Relaxed structures: MnCu3

In MnCu3, every Cu atom was replaced by Zn, Ag or Au. Each began in the structure of MnCu3, and the atoms and the lattice relaxed within its symmetry.

MnZn3 (Cmmm), spin-polarized, not the ground state, relaxed in PBEsol (VASP):
{"group": "Cmmm", "cell": {"a": 5.31, "b": 7.427, "c": 2.706}, "sites": [["Mn", "2a", 0, 0, 0], ["Zn", "2b", 0, 0.5, 0], ["Zn", "4f", 0.25, 0.25, 0.5]]}

MnZn3 (Cmmm), held on the lattice of MnCu3, spin-polarized, relaxed in PBEsol (VASP):
{"group": "Cmmm", "cell": {"a": 5.149, "b": 7.139, "c": 2.577}, "sites": [["Mn", "2a", 0, 0, 0], ["Zn", "2b", 0, 0.5, 0], ["Zn", "4f", 0.25, 0.25, 0.5]]}
